Orthorhombic Ni4ZnCuAl2 from first principles

This crystal was built from Pd2CuAl (I4/mmm) by replacing 50% of the Cu by Zn in an ordered pattern, then replacing Pd by Ni.

Method
The DFT code relaxed the cell in PBEsol, with the DFT code's soft PAW datasets, plane waves to 420 eV, Gaussian smearing of 0.1 eV. A copy was also relaxed with the hybrid HSE06.

Computing times, on virtual CPUs of a shared Intel Xeon server
Method | k-points | One run
PBEsol | 9×9×7 | 74 s on 1 CPU
r2SCAN | 9×9×7 | 60 s on 1 CPU
HSE06 | 7×7×6 | 73 s on 4 CPUs
One run is the wall time to compute the 8-atom cell from scratch, at fixed geometry with those k-points, plus any analysis of its bands, orbitals and charges, which differs between methods.

The properties listed below are for a state with no moment on Ni. HSE06 tends to make a metal's bands too wide and its moments too large, so a GGA is often nearer to measurement. The density of states is a broadened average over interpolated bands, and can be 20% or more from the value at the Fermi level itself.

Structure
The crystal is orthorhombic (Cmmm). Its primitive cell in JSON:
{"lattice_angstrom": [[-1.8676, 1.8676, 3.2668], [1.8676, -1.8676, 3.2668], [3.734, 3.734, 0.0]], "species": ["Al", "Al", "Zn", "Cu", "Ni", "Ni", "Ni", "Ni"], "fractional": [[0.5, 0.5, 0.0], [0.0, 0.0, 0.5], [0.0, 0.0, 0.0], [0.5, 0.5, 0.5], [0.5, 0.0, 0.251], [0.0, 0.5, 0.749], [0.0, 0.5, 0.251], [0.5, 0.0, 0.749]]}

Properties
Property | PBEsol | HSE06
Formation energy (eV/atom) | −0.436 | −0.437
Volume per atom (Å³) | 11.39 | 11.55
Bulk modulus (GPa) | 180 | 169
Density of states at E_F (states/eV per atom) | 0.36 | 0.25
Shear modulus (GPa) | 81 | 84
Debye temperature from elasticity (K) | 482 | 491
Highest phonon at Γ (cm⁻¹) | 353 | 344

It has no band gap in PBEsol. It has none in HSE06 either. The machine-learned potential MACE-MPA-0 has no result, as it relaxes the parent to another structure.

Stability
At 0 K, PBEsol finds no imaginary vibration at the zone centre.